Relaxed structures: GeSb2SeTe3

In a sheet of GeSb2SeTe3, every Sb atom was replaced by Sc or Bi. Each began in the structure of GeSb2SeTe3, and the atoms and the in-plane lattice relaxed within its symmetry.

A sheet of GeSb2SeTe3, relaxed in r2SCAN (GPAW):
7
Lattice="4.1791 0 0 -2.0895 3.6192 0 0 0 23.7529" pbc="T T F"
Te 0 0 6.432
Ge 2.09 1.206 7.845
Te 0 2.413 10.165
Sb 0 0 11.917
Se 2.09 1.206 13.74
Sb 0 2.413 15.554
Te 0 0 17.287

A sheet of GeSb2SeTe3, relaxed in LDA (CP2K):
7
Lattice="4.1249 0 0 -2.0624 3.5723 0 0 0 23.7529" pbc="T T F"
Te 0 0 6.577
Ge 2.062 1.191 8.003
Te 0 2.382 10.127
Sb 0 0 11.894
Se 2.062 1.191 13.681
Sb 0 2.382 15.459
Te 0 0 17.2

A sheet of GeSc2SeTe3, relaxed in PBEsol (VASP):
7
Lattice="3.9392 0 0 -1.9696 3.4115 0 0 0 23.8274" pbc="T T F"
Te 0 0 6.596
Ge 1.97 1.137 8.107
Te 0 2.274 10.374
Sc 0 0 12.109
Se 1.97 1.137 13.679
Sc 0 2.274 15.351
Te 0 0 16.995

A sheet of GeBi2SeTe3, relaxed in r2SCAN (GPAW):
7
Lattice="4.2553 0 0 -2.1277 3.6852 0 0 0 24.5781" pbc="T T F"
Te 0 0 6.795
Ge 2.128 1.228 8.175
Te 0 2.457 10.483
Bi 0 0 12.278
Se 2.128 1.228 14.177
Bi 0 2.457 16.071
Te 0 0 17.848

A sheet of GeBi2SeTe3, relaxed in LDA (CP2K):
7
Lattice="4.1888 0 0 -2.0944 3.6276 0 0 0 24.5781" pbc="T T F"
Te 0 0 6.948
Ge 2.094 1.209 8.347
Te 0 2.418 10.449
Bi 0 0 12.257
Se 2.094 1.209 14.113
Bi 0 2.418 15.965
Te 0 0 17.748
